Relaxed structures: Ta2W2GeSi7

One point defect at a time was put into Ta2W2GeSi7: Si vacancy (site 3 of 7); Si vacancy (site 4 of 7); N interstitial. The perfect cell has 36 atoms. Its lattice was held, and the atoms relaxed.

Ta2W2GeSi7 (Cm), relaxed in PBEsol:
{"group": "Cm", "cell": {"a": 8.013, "b": 4.591, "c": 9.159, "beta": 90.01}, "sites": [["Ge", "2a", 0.1683, 0, 0.2513], ["Si", "2a", 0.1656, 0, 0.7486], ["Si", "2a", 0.1659, 0.5, 0.5012], ["Si", "2a", 0.1666, 0.5, 0.9983], ["Si", "2a", 0.3328, 0.5, 0.7486], ["Si", "2a", 0.3338, 0.5, 0.2521], ["Si", "2a", 0.3345, 0, 0.995], ["Si", "2a", 0.3347, 0, 0.5043], ["Ta", "2a", 0.0002, 0.5, 0.2504], ["Ta", "2a", 0.499, 0.5, 0.9981], ["W", "2a", 0.0001, 0.5, 0.7484], ["W", "2a", 0.4984, 0.5, 0.5037]]}

A neutral Si vacancy (site 3 of 7) in Ta2W2GeSi7 (Cm), 36-atom cell, relaxed in r2SCAN:
35
Lattice="4.004 -6.911 0.0004 -4.004 -6.911 -0.0004 -0.001 0 -9.1906" pbc="T T T"
Ta 0.012 -9.209 -9.183
Ta 0.012 -4.613 -9.183
Ta -0.013 -11.483 -6.909
Si 1.342 -9.215 -6.851
Ge -1.371 -9.141 -6.854
Ta 0.064 -6.911 -6.909
Ge 2.757 -6.911 -6.869
Ge -1.371 -4.681 -6.854
Si 1.342 -4.607 -6.851
Ta -0.013 -2.339 -6.909
Si -1.332 -11.516 -4.578
Si -2.697 -9.164 -4.585
W 0.016 -9.233 -4.559
Si -1.344 -6.911 -4.631
Si 1.328 -6.911 -4.567
Si -2.697 -4.658 -4.585
W 0.016 -4.589 -4.559
Si -1.332 -2.306 -4.578
W 3.975 -6.911 -4.482
W -0.002 -11.499 -2.294
Si -1.331 -9.207 -2.319
Si 1.333 -9.213 -2.314
Si -2.666 -6.911 -2.325
W -0.007 -6.911 -2.311
Si 2.679 -6.911 -2.33
Si -1.331 -4.615 -2.319
Si 1.333 -4.609 -2.314
W -0.002 -2.323 -2.294
Si -1.329 -6.911 -0.066
Ta 3.994 -6.911 -0.069
Si -1.336 -11.506 -0.024
Si -2.693 -9.17 -0.017
Si 1.34 -6.911 -0.048
Si -2.693 -4.652 -0.017
Si -1.336 -2.316 -0.024

A neutral Si vacancy (site 3 of 7) in Ta2W2GeSi7 (Cm), 36-atom cell, relaxed in PBEsol:
35
Lattice="4.0066 -6.8862 0.0005 -4.0066 -6.8862 -0.0005 -0.001 0 -9.1588" pbc="T T T"
Ta 0.012 -9.177 -9.155
Ta 0.012 -4.595 -9.155
Ta -0.01 -11.446 -6.884
Ta 0.067 -6.886 -6.883
Ta -0.01 -2.326 -6.884
Si 1.344 -9.184 -6.833
Ge -1.375 -9.099 -6.837
Ge 2.754 -6.886 -6.844
Ge -1.375 -4.674 -6.837
Si 1.344 -4.588 -6.833
Si -1.335 -11.474 -4.566
Si -2.696 -9.137 -4.569
Si -1.355 -6.886 -4.633
Si 1.329 -6.886 -4.55
Si -2.696 -4.636 -4.569
Si -1.335 -2.299 -4.566
W 0.016 -9.199 -4.545
W 3.979 -6.886 -4.471
W 0.016 -4.573 -4.545
W -0.002 -11.46 -2.287
Si -1.333 -9.173 -2.309
Si 1.336 -9.178 -2.305
Si -2.662 -6.886 -2.314
W -0.008 -6.886 -2.303
Si 2.68 -6.886 -2.317
Si -1.333 -4.6 -2.309
Si 1.336 -4.594 -2.305
W -0.002 -2.312 -2.287
Ta 3.998 -6.886 -0.062
Si -1.338 -11.466 -0.02
Si -2.69 -9.141 -0.017
Si -1.338 -6.886 -0.039
Si 1.342 -6.886 -0.046
Si -2.69 -4.631 -0.017
Si -1.338 -2.307 -0.02

A neutral Si vacancy (site 4 of 7) in Ta2W2GeSi7 (Cm), 36-atom cell, relaxed in r2SCAN:
35
Lattice="4.004 -6.911 0.0004 -4.004 -6.911 -0.0004 -0.001 0 -9.1906" pbc="T T T"
Ta 0.007 -9.221 -9.184
Ta 3.999 -6.911 -9.184
Ta 0.007 -4.601 -9.184
Ta -0.001 -11.524 -6.918
Ge -1.353 -9.229 -6.858
Si -2.658 -6.911 -6.862
Ta -0.015 -6.911 -6.942
Ge -1.353 -4.593 -6.858
Ta -0.001 -2.297 -6.918
Si 1.318 -9.166 -6.791
Ge 2.632 -6.911 -6.763
Si 1.318 -4.656 -6.791
W -0.029 -9.309 -4.575
Si 2.658 -9.146 -4.564
W -3.871 -6.911 -4.577
Si -1.216 -6.911 -4.568
Si 2.658 -4.676 -4.564
W -0.029 -4.512 -4.575
Si -2.662 -9.209 -4.543
Si -2.662 -4.613 -4.543
Si 2.639 -6.911 -2.485
Si 1.323 -9.161 -2.369
Si 1.323 -4.661 -2.369
W 0.002 -11.513 -2.286
Si -1.328 -9.223 -2.325
Si -2.662 -6.911 -2.319
W -0.02 -6.911 -2.25
Si -1.328 -4.599 -2.325
W 0.002 -2.309 -2.286
Si 1.322 -11.517 -0.059
Si 1.33 -6.911 -0.059
Si 1.322 -2.305 -0.059
Si 2.665 -9.201 -0.043
Si -1.328 -6.911 -0.047
Si 2.665 -4.621 -0.043

A neutral Si vacancy (site 4 of 7) in Ta2W2GeSi7 (Cm), 36-atom cell, relaxed in PBEsol:
35
Lattice="4.0066 -6.8862 0.0005 -4.0066 -6.8862 -0.0005 -0.001 0 -9.1588" pbc="T T T"
Ta 0.007 -9.188 -9.156
Ta 4.001 -6.886 -9.155
Ta 0.007 -4.585 -9.156
Ta -0.001 -11.483 -6.89
Ta -0.014 -6.886 -6.912
Ta -0.001 -2.289 -6.89
Ge -1.354 -9.195 -6.838
Si 1.319 -9.14 -6.78
Si -2.659 -6.886 -6.841
Ge -1.354 -4.577 -6.838
Si 1.319 -4.633 -6.78
Ge 2.628 -6.886 -6.731
W -0.027 -9.272 -4.56
Si 2.651 -9.099 -4.553
W -3.875 -6.886 -4.561
Si -1.21 -6.886 -4.554
Si 2.651 -4.673 -4.553
W -0.027 -4.5 -4.56
Si -2.661 -9.178 -4.532
Si -2.661 -4.594 -4.532
Si 2.634 -6.886 -2.478
Si 1.325 -9.135 -2.354
Si 1.325 -4.638 -2.354
W 0.002 -11.472 -2.28
Si -1.331 -9.19 -2.316
Si -2.662 -6.886 -2.309
Si -1.331 -4.582 -2.316
W 0.002 -2.3 -2.28
W -0.018 -6.886 -2.246
Si 1.325 -11.477 -0.054
Si 1.335 -6.886 -0.055
Si 1.325 -2.295 -0.054
Si 2.664 -9.168 -0.036
Si -1.33 -6.886 -0.041
Si 2.664 -4.605 -0.036

A neutral N interstitial in Ta2W2GeSi7 (Cm), 36-atom cell, relaxed in r2SCAN:
37
Lattice="4.004 -6.911 0.0004 -4.004 -6.911 -0.0004 -0.001 0 -9.1906" pbc="T T T"
N 1.021 -8.074 -8.065
Ta 0.029 -11.454 -6.896
Ge -1.381 -9.215 -6.857
Si -2.663 -6.893 -6.863
Ge -1.327 -4.589 -6.888
Si 1.351 -4.609 -6.884
Ta 0.013 -2.289 -6.891
Si 1.433 -9.247 -6.791
Ta -0.055 -6.871 -6.842
Ge 2.779 -6.839 -6.769
Si -1.298 -11.503 -4.575
Si -2.66 -9.211 -4.568
W 0.043 -9.189 -4.572
W 0.037 -4.609 -4.564
Si -1.282 -2.28 -4.557
W -3.946 -6.894 -4.518
Si -1.315 -6.901 -4.545
Si 1.345 -6.908 -4.55
Si -2.655 -4.591 -4.545
Si -1.318 -9.226 -2.357
W 0.042 -2.324 -2.35
W 0.023 -11.519 -2.308
Si 1.364 -9.218 -2.304
Si -2.644 -6.915 -2.3
W 0.029 -6.937 -2.298
Si 2.724 -6.937 -2.332
Si -1.298 -4.622 -2.317
Si 1.365 -4.625 -2.317
Ta -0.066 -9.264 -0.077
Si -1.383 -6.897 -0.051
Si 1.432 -6.867 -0.121
Si -1.201 -2.372 -0.121
Si 1.329 -2.322 -0.062
Si -1.317 -11.544 -0.004
Ta -3.979 -6.922 -0.015
Ta 0.037 -4.666 -0.013
Si -2.664 -4.599 -0.042

A neutral N interstitial in Ta2W2GeSi7 (Cm), 36-atom cell, relaxed in PBEsol:
37
Lattice="4.0066 -6.8862 0.0005 -4.0066 -6.8862 -0.0005 -0.001 0 -9.1588" pbc="T T T"
N 1.03 -8.048 -8.04
Ta 0.028 -11.416 -6.871
Ge -1.327 -4.578 -6.865
Si 1.353 -4.591 -6.861
Ta 0.013 -2.283 -6.865
Ge -1.376 -9.182 -6.839
Si 1.435 -9.226 -6.757
Si -2.664 -6.869 -6.841
Ta -0.051 -6.85 -6.822
Ge 2.771 -6.82 -6.759
Si -1.302 -11.463 -4.563
Si -2.659 -9.179 -4.555
W 0.042 -9.158 -4.556
W -3.949 -6.87 -4.506
Si -1.319 -6.878 -4.533
Si 1.349 -6.884 -4.537
Si -2.654 -4.576 -4.531
W 0.037 -4.594 -4.549
Si -1.284 -2.273 -4.541
W 0.022 -11.477 -2.3
Si -1.323 -9.192 -2.347
Si 1.366 -9.185 -2.294
Si -2.644 -6.89 -2.291
W 0.028 -6.911 -2.291
Si 2.724 -6.911 -2.325
Si -1.302 -4.604 -2.306
Si 1.368 -4.606 -2.309
W 0.041 -2.314 -2.339
Ta -0.066 -9.229 -0.076
Si 1.436 -6.827 -0.127
Si -1.217 -2.355 -0.104
Si 1.329 -2.312 -0.057
Si -1.319 -11.497 -0.002
Ta -3.98 -6.895 -0.016
Si -1.378 -6.874 -0.044
Si -2.663 -4.582 -0.039
Ta 0.036 -4.645 -0.013
